Relaxed structures: PdNiGe2

Films of PdNiGe2 with (100) faces were cut to different thicknesses. Each has the bulk's composition, and bare surfaces. Indices refer to the conventional cell of the ordered crystal (Pmn21). The in-plane lattice was held at the bulk's, and all atoms relaxed.

The (100) surface of PdNiGe2 (Pmn21), 8.8 Å film, relaxed in PBEsol:
20
Lattice="5.5359 0 0 0 5.9803 0 0 0 20.0356" pbc="T T F"
Ge 5.103 0.361 6.544
Ge 2.399 2.541 6.538
Pd 1.49 4.875 6.585
Ni 4.173 4.141 6.801
Ni 1.356 1.169 8.232
Ge 0.362 3.463 8.218
Pd 4.107 1.865 8.298
Ge 3.132 5.511 8.299
Ge 5.245 0.491 10.018
Ge 2.362 2.473 10.018
Ni 4.188 4.146 10.018
Pd 1.436 4.84 10.018
Pd 4.107 1.865 11.737
Ge 3.132 5.511 11.736
Ni 1.356 1.169 11.804
Ge 0.362 3.463 11.817
Ni 4.173 4.141 13.234
Ge 5.103 0.361 13.492
Ge 2.399 2.541 13.498
Pd 1.49 4.875 13.451
